Relaxed structures: BaNbAs

One point defect at a time was put into BaNbAs: As vacancy; Ba interstitial. The perfect cell has 48 atoms. Its lattice was held, and the atoms relaxed.

BaNbAs (P4/nmm), relaxed in r2SCAN:
{"group": "P4/nmm", "origin": 2, "cell": {"a": 4.056, "c": 11.184}, "sites": [["As", "2c", 0.25, 0.25, 0.16], ["Ba", "2c", 0.25, 0.25, 0.6988], ["Nb", "2a", 0.25, 0.75, 0]]}

BaNbAs (P4/nmm), relaxed in PBEsol:
{"group": "P4/nmm", "origin": 2, "cell": {"a": 4.013, "c": 10.867}, "sites": [["As", "2c", 0.25, 0.25, 0.8363], ["Ba", "2c", 0.25, 0.25, 0.3043], ["Nb", "2a", 0.25, 0.75, 0]]}

BaNbAs (P4/nmm), relaxed in r2SCAN+SOC:
{"group": "P4/nmm", "origin": 2, "cell": {"a": 4.056, "c": 11.18}, "sites": [["As", "2c", 0.25, 0.25, 0.1601], ["Ba", "2c", 0.25, 0.25, 0.6988], ["Nb", "2a", 0.25, 0.75, 0]]}

A neutral As vacancy in BaNbAs (P4/nmm), 48-atom cell, relaxed in r2SCAN:
{"group": "I4mm", "cell": {"a": 11.471, "c": 22.368}, "sites": [["As", "2a", 0, 0, 0.7948], ["As", "4b", 0, 0.5, 0.2957], ["As", "8c", 0.2479, 0.2479, 0.295], ["As", "8d", 0, 0.2487, 0.455], ["As", "8d", 0, 0.2501, 0.9546], ["Ba", "2a", 0, 0, 0.0249], ["Ba", "2a", 0, 0, 0.5259], ["Ba", "4b", 0, 0.5, 0.025], ["Ba", "8c", 0.2492, 0.2492, 0.0257], ["Ba", "8d", 0, 0.2498, 0.7253], ["Ba", "8d", 0, 0.2527, 0.2246], ["Nb", "8c", 0.1226, 0.1226, 0.3748], ["Nb", "8c", 0.1253, 0.1253, 0.8747], ["Nb", "16e", 0.1248, 0.3737, 0.3751]]}

A neutral As vacancy in BaNbAs (P4/nmm), 48-atom cell, relaxed in PBEsol:
{"group": "I4mm", "cell": {"a": 11.35, "c": 21.734}, "sites": [["As", "2a", 0, 0, 0.7929], ["As", "4b", 0, 0.5, 0.2939], ["As", "8c", 0.2481, 0.2481, 0.2931], ["As", "8d", 0, 0.2486, 0.4568], ["As", "8d", 0, 0.2502, 0.9564], ["Ba", "2a", 0, 0, 0.0265], ["Ba", "2a", 0, 0, 0.5275], ["Ba", "4b", 0, 0.5, 0.0267], ["Ba", "8c", 0.2493, 0.2493, 0.0272], ["Ba", "8d", 0, 0.25, 0.7235], ["Ba", "8d", 0, 0.2516, 0.2233], ["Nb", "8c", 0.1221, 0.1221, 0.3746], ["Nb", "8c", 0.1253, 0.1253, 0.8746], ["Nb", "16e", 0.1249, 0.3736, 0.3752]]}

A neutral As vacancy in BaNbAs (P4/nmm), 48-atom cell, relaxed in r2SCAN+SOC:
{"group": "I4mm", "cell": {"a": 11.472, "c": 22.36}, "sites": [["As", "2a", 0, 0, 0.7947], ["As", "4b", 0, 0.5, 0.2957], ["As", "8c", 0.2479, 0.2479, 0.2949], ["As", "8d", 0, 0.2488, 0.455], ["As", "8d", 0, 0.25, 0.9546], ["Ba", "2a", 0, 0, 0.0253], ["Ba", "2a", 0, 0, 0.5258], ["Ba", "4b", 0, 0.5, 0.025], ["Ba", "8c", 0.2495, 0.2495, 0.0255], ["Ba", "8d", 0, 0.25, 0.7252], ["Ba", "8d", 0, 0.2523, 0.2249], ["Nb", "8c", 0.1226, 0.1226, 0.3748], ["Nb", "8c", 0.1252, 0.1252, 0.8747], ["Nb", "16e", 0.1249, 0.3738, 0.3752]]}

A neutral Ba interstitial in BaNbAs (P4/nmm), 48-atom cell, relaxed in r2SCAN:
{"group": "I-42m", "cell": {"a": 11.471, "c": 22.368}, "sites": [["As", "8i", 0.1188, 0.1188, 0.1681], ["As", "8i", 0.1282, 0.1282, 0.6698], ["As", "16j", 0.1178, 0.3702, 0.3285], ["Ba", "2a", 0, 0, 0], ["Ba", "8i", 0.1218, 0.1218, 0.4003], ["Ba", "8i", 0.1402, 0.1402, 0.8929], ["Ba", "16j", 0.1213, 0.3715, 0.0981], ["Nb", "4d", 0, 0.5, 0.25], ["Nb", "4e", 0, 0, 0.2512], ["Nb", "8i", 0.2433, 0.2433, 0.2483], ["Nb", "16j", 0.0069, 0.2484, 0.7517]]}

A neutral Ba interstitial in BaNbAs (P4/nmm), 48-atom cell, relaxed in PBEsol:
{"group": "I-42m", "cell": {"a": 11.35, "c": 21.734}, "sites": [["As", "8i", 0.1171, 0.1171, 0.1662], ["As", "8i", 0.1299, 0.1299, 0.668], ["As", "16j", 0.1159, 0.3686, 0.3303], ["Ba", "2a", 0, 0, 0], ["Ba", "8i", 0.1208, 0.1208, 0.4019], ["Ba", "8i", 0.1413, 0.1413, 0.8941], ["Ba", "16j", 0.1198, 0.37, 0.0965], ["Nb", "4d", 0, 0.5, 0.25], ["Nb", "4e", 0, 0, 0.2522], ["Nb", "8i", 0.2408, 0.2408, 0.2483], ["Nb", "16j", 0.0094, 0.2483, 0.7522]]}

A neutral Ba interstitial in BaNbAs (P4/nmm), 48-atom cell, relaxed in r2SCAN+SOC:
{"group": "I-42m", "cell": {"a": 11.472, "c": 22.36}, "sites": [["As", "8i", 0.1189, 0.1189, 0.168], ["As", "8i", 0.1281, 0.1281, 0.6698], ["As", "16j", 0.1179, 0.3703, 0.3285], ["Ba", "2a", 0, 0, 0], ["Ba", "8i", 0.1218, 0.1218, 0.4003], ["Ba", "8i", 0.1402, 0.1402, 0.8929], ["Ba", "16j", 0.1215, 0.3716, 0.0982], ["Nb", "4d", 0, 0.5, 0.25], ["Nb", "4e", 0, 0, 0.2511], ["Nb", "8i", 0.2433, 0.2433, 0.2483], ["Nb", "16j", 0.0068, 0.2484, 0.7517]]}
